Ga3Al3N2P4 (Cm)

The starting structure is that of GaP (P6_3mc), with 1/3 of the P replaced by N and 1/2 of the Ga replaced by Al in one ordered arrangement.

We optimised the atoms and lattice with plane-wave LDA in VASP, keeping the symmetry. For comparison we relaxed it with the machine-learned potential PET-OMat-S.

Computing times, on virtual CPUs of a shared server
Method | k-points | One run
LDA (VASP) | 7×7×3 | 2.9 min on 2 CPUs
LAK (VASP) | 7×7×3 | 4.9 min on 4 CPUs
PET-OMat-S | n/a | under 1 s on 1 CPU
One run is the wall time to compute the 12-atom cell from scratch, at fixed geometry with those k-points, plus any analysis of its bands, orbitals and charges, which differs between methods.

The formation energy's elemental references include orthorhombic P.

{"space_group": "Cm (No. 8)", "abc_angstrom": [13.333, 3.602, 8.617], "angles": [90, 106.19, 90], "sites": [["N", "2a", 0.8396, 0, 0.8093], ["N", "2a", 0.1817, 0, 0.4952], ["Al", "2a", 0.1258, 0, 0.2628], ["Al", "2a", 0.3897, 0, 0.2807], ["Al", "2a", 0.0697, 0, 0.5908], ["P", "2a", 0.2351, 0, 0.0909], ["P", "2a", 0.5186, 0, 0.1529], ["P", "2a", 0.8953, 0, 0.4434], ["P", "2a", 0.5687, 0, 0.7537], ["Ga", "2a", 0.7337, 0, 0.9306], ["Ga", "2a", 0.7652, 0, 0.5743], ["Ga", "2a", 0.425, 0, 0.8673]]}

Method | Formation energy (eV/atom) | Bulk modulus (GPa)
LDA | −0.486 | 104
PET-OMat-S | −0.425 | 91

At 0 K, LDA finds no imaginary vibration at the zone centre.